Relaxed structures: Pb2ZrNbO6

Shear strain was applied to Pb2ZrNbO6 between [110] and [001]. The strain is the decrease of the right angle between them, in hundredths of a radian. Only the atoms relaxed in the strained cells.

Pb2ZrNbO6 (P4/mmm), +1.2% shear strain between [110] and [001], relaxed in PBEsol (VASP) (doubtful: the cells may differ in a second way, such as a distortion that only some of them made, so their differences needn't come from the stated change):
{"group": "C2/m", "cell": {"a": 5.785, "b": 5.785, "c": 8.188, "beta": 90.69}, "sites": [["Nb", "2d", 0, 0.5, 0.5], ["O", "4e", 0.25, 0.25, 0], ["O", "4f", 0.25, 0.25, 0.5], ["O", "4i", 0.0158, 0.5, 0.2562], ["Pb", "4i", 0.0328, 0, 0.7506], ["Zr", "2b", 0, 0.5, 0]]}

Pb2ZrNbO6 (P4/mmm), +2.4% shear strain between [110] and [001], relaxed in PBEsol (VASP) (doubtful: the cells may differ in a second way, such as a distortion that only some of them made, so their differences needn't come from the stated change):
{"group": "C2/m", "cell": {"a": 5.786, "b": 5.785, "c": 8.188, "beta": 91.38}, "sites": [["Nb", "2d", 0, 0.5, 0.5], ["O", "4e", 0.25, 0.25, 0], ["O", "4f", 0.25, 0.25, 0.5], ["O", "4i", 0.0164, 0.5, 0.2563], ["Pb", "4i", 0.0305, 0, 0.7501], ["Zr", "2b", 0, 0.5, 0]]}

Pb2ZrNbO6 (P4/mmm), +3.6% shear strain between [110] and [001], relaxed in PBEsol (VASP) (doubtful):
{"group": "C2/m", "cell": {"a": 5.786, "b": 5.785, "c": 8.189, "beta": 92.06}, "sites": [["Nb", "2d", 0, 0.5, 0.5], ["O", "4e", 0.25, 0.25, 0], ["O", "4f", 0.25, 0.25, 0.5], ["O", "4i", 0.0167, 0.5, 0.2565], ["Pb", "4i", 0.0284, 0, 0.7497], ["Zr", "2b", 0, 0.5, 0]]}
